Crystal record: Cs2SrCo2F8 (R-3m)

The starting structure is that of K2SrBe2F8 (R-3m), with Be replaced by Co, and K replaced by Cs.

Method
VASP relaxed the atoms and the lattice in PBE+U, with PBE PAW potentials (F, Co, Sr_sv, Cs_sv), a 520 eV cutoff, Gaussian smearing of 0.05 eV, U = 3.32 eV on Co d and 4×4×4 k-points along the computed cell's own vectors. r2SCAN was run once at that geometry, with no U, from the same starting spins. The spins are collinear and spin–orbit coupling is left out, so no moment has an orbital part. An atom's moment is the part within a sphere round it, so the atoms' moments needn't add up to the cell's. In a test, such moments on V to Ni lay typically 0.2 to 0.4 μB from measured ordered moments. In a test, a search of spin orders like the one below ended with antiparallel spins for three in four known antiferromagnets, and with parallel ones for seven in eight ferromagnets.

Computing times, on virtual CPUs of a shared server
Method | k-points | Work | Runs | Total CPU time
PBE+U (VASP) | 4×4×4 | 1 cell of 13 atoms, relaxed | 5 | 5.4 h
r2SCAN (VASP) | 4×4×4 | 1 cell of 13 atoms, fixed geometry | 1 | 69 min
A total includes any relaxation, mostly from another method's geometry, and further runs for band edges, spin states, other properties or references, whose cells and meshes can differ.

A machine-learned potential finds that the relaxed structure, once disturbed, distorts and gains about 50 meV per atom or more. The PBE+U formation energy is against the pure elements, each relaxed by the same method but with no U on Co. It includes the fitted corrections of Wang et al. (2021) that the Materials Project uses: −0.462 eV for each F and −1.638 eV for each Co. In a test on known compounds, such values lay typically 0.05 eV per atom from measured enthalpies, and over 0.18 in one case of ten. It doesn't show whether the crystal is stable against other compounds.

Structure
The crystal is trigonal (R-3m). Its 13-atom cell in extended XYZ format, in Å:
13
Lattice="3.136 5.4317 0 -3.136 5.4317 0 0 -3.6212 7.6381" pbc="T T T"
F 1.625 2.683 5.749
F -1.625 2.683 5.749
F 0 5.498 5.749
F 0 0 7.142
F 0 7.242 0.496
F 1.625 4.559 1.889
F 0 1.745 1.889
F -1.625 4.559 1.889
Co 0 3.621 6.252
Co 0 3.621 1.386
Sr 0 0 0
Cs 0 0 4.473
Cs 0 7.242 3.165

Spin moments in μB, in the same order of atoms:
PBE+U: 0.04 0.04 0.04 0.06 0.06 0.04 0.04 0.04 2.74 2.74 0.00 0.00 0.00
r2SCAN: 0.05 0.05 0.05 0.07 0.07 0.05 0.05 0.05 2.70 2.70 0.00 0.00 0.00

Results
Net spin moment of the 13-atom cell: PBE+U gives 6.00 μB, r2SCAN gives 6.00 μB
Formation energy: PBE+U gives −2.909 eV/atom
Volume: PBE+U gives 20.02 Å³ per atom

In PBE+U the state given has parallel spins, and a gap at the computed k-points. Its spins started with sizes of 4 μB on Co. The crystal was first relaxed from a start with parallel spins, and two other patterns of signs were then tried at that geometry. The first state is the one given. The nearest other had antiparallel spins that cancel, and lay within 1 meV per atom of Co of it, above or below. So small a difference leaves the true order open. The relaxation kept the symmetry of the atoms and their starting spins. Any distortions of under 0.02 Å were then averaged out.